Orthorhombic Fe2Ag3Cu2Ga from first principles

Fe2Ag3Cu2Ga was derived from Ni2Ag3Cu2Ga (Pmmm; itself made from NiCu2Zn by substitution) by replacing Ni by Fe.

The geometry is from PBE (VASP, 500 eV cutoff) under symmetry constraints. Values from the machine-learned potential PET-OMat-S follow a separate relaxation.

Computing times, on virtual CPUs of a shared server
Method | k-points | One run
PBE (VASP) | 10×9×5 | 4.4 min on 4 CPUs
PET-OMat-S | n/a | under 1 s on 1 CPU
One run is the wall time to compute the 8-atom cell from scratch, at fixed geometry with those k-points, plus any analysis of its bands, orbitals and charges, which differs between methods.

The density of states is a broadened average over interpolated bands, and can be 20% or more from the value at the Fermi level itself. Bulk Fe2Ag3Cu2Ga was computed with parallel spins. At its relaxed geometry under PBE, one antiparallel start ends about 15 meV per magnetic atom higher, and no other order was tried.

The crystal is orthorhombic (Pmmm). Its primitive cell in extended XYZ format, in Å:
8
Lattice="-3.8313 0 0 0 -4.0793 0 0 0 7.5367" pbc="T T T"
Fe 0 0 5.756
Fe 0 0 1.781
Cu -1.916 -2.04 5.658
Cu -1.916 -2.04 1.879
Ga -1.916 0 0
Ag 0 -2.04 0
Ag 0 -2.04 3.768
Ag -1.916 0 3.768

Property | Method and value
Formation energy (eV/atom) | PBE gives 0.244, PET-OMat-S gives 0.232
Spin moment per atom (μB) | PBE gives 0.62
Volume per atom (Å³) | PBE gives 14.72, PET-OMat-S gives 14.60
Bulk modulus (GPa) | PET-OMat-S gives 107
Density of states at E_F (states/eV per atom) | PBE gives 1.09

It has no band gap in PBE, and the states at the Fermi level are mainly Fe d. Local-orbital PBE in the program CP2K has no result, as it didn't converge within the allowed steps.

At 0 K, PET-OMat-S finds no imaginary vibration in a supercell of 32 atoms. In PBE it is unstable against its elements.